Mg4AlIn3P4O20 (P1)

Mg4AlIn3P4O20 was modelled from MgAlPO5 (P21/c) by replacing 75% of the Al by In in an ordered pattern. The last PBEsol run on this cell left a force of 0.14 eV/Å, so it isn't at rest in the electronic state that this run found.

Method
PBEsol: plane-wave DFT (our DFT code), gave the structure

Computing times, on virtual CPUs of a shared Intel Xeon (Granite Rapids) server
Method | k-points | One run
PBEsol (our DFT code) | 3×2×4 | 3.2 min on 2 CPUs
One run is the wall time to compute the 32-atom cell from scratch, at fixed geometry with those k-points, plus any analysis of its bands, orbitals and charges, which differs between methods.

The formation energy's elemental references include orthorhombic P.

Structure
The crystal is triclinic (P1). Its primitive cell in extended XYZ format, in Å:
32
Lattice="0.0342 -0.8772 7.1365 10.8005 -0.0315 0.0451 -0.0169 5.564 0.1456" pbc="T T T"
O 5.905 3.798 0.7
O 0.486 3.729 6.62
O 4.955 0.925 6.49
O 10.227 0.949 0.848
O 3.38 4.474 6.795
O 8.694 2.961 0.723
O 7.483 0.219 0.474
O 1.956 1.662 6.703
O 10.767 3.158 2.042
O 5.336 4.373 5.231
O 10.707 1.663 5.245
O 5.492 0.369 1.945
O 1.999 0.656 1.974
O 7.745 1.071 5.32
O 8.756 3.642 5.347
O 3.417 3.44 2.005
O 1.914 3.134 4.651
O 7.339 4.33 2.698
O 8.961 1.677 2.937
O 3.444 0.376 4.569
Mg 1.432 0.612 0.107
Mg 6.947 1.286 7.13
Mg 9.329 4.006 7.252
Mg 3.953 2.523 7.24
In 1.769 2.511 2.71
In 7.282 4.841 4.672
In 3.662 -0.278 2.633
Al 9.039 2.053 4.684
P 1.061 2.554 5.796
P 6.533 4.94 1.534
P 9.656 2.155 1.631
P 4.294 -0.235 5.707

Properties
Band gap (eV): PBEsol gives 3.30
Formation energy (eV/atom): PBEsol gives −2.355
Volume per atom (Å³): PBEsol gives 13.44

In PBEsol the gap is direct; the valence edge is mainly O p; the conduction edge is mainly In s and O s. PBEsol in the program VASP has no result, as its relaxation didn't settle in 14 steps.

Stability
At 0 K, PBEsol finds no imaginary vibration at the zone centre.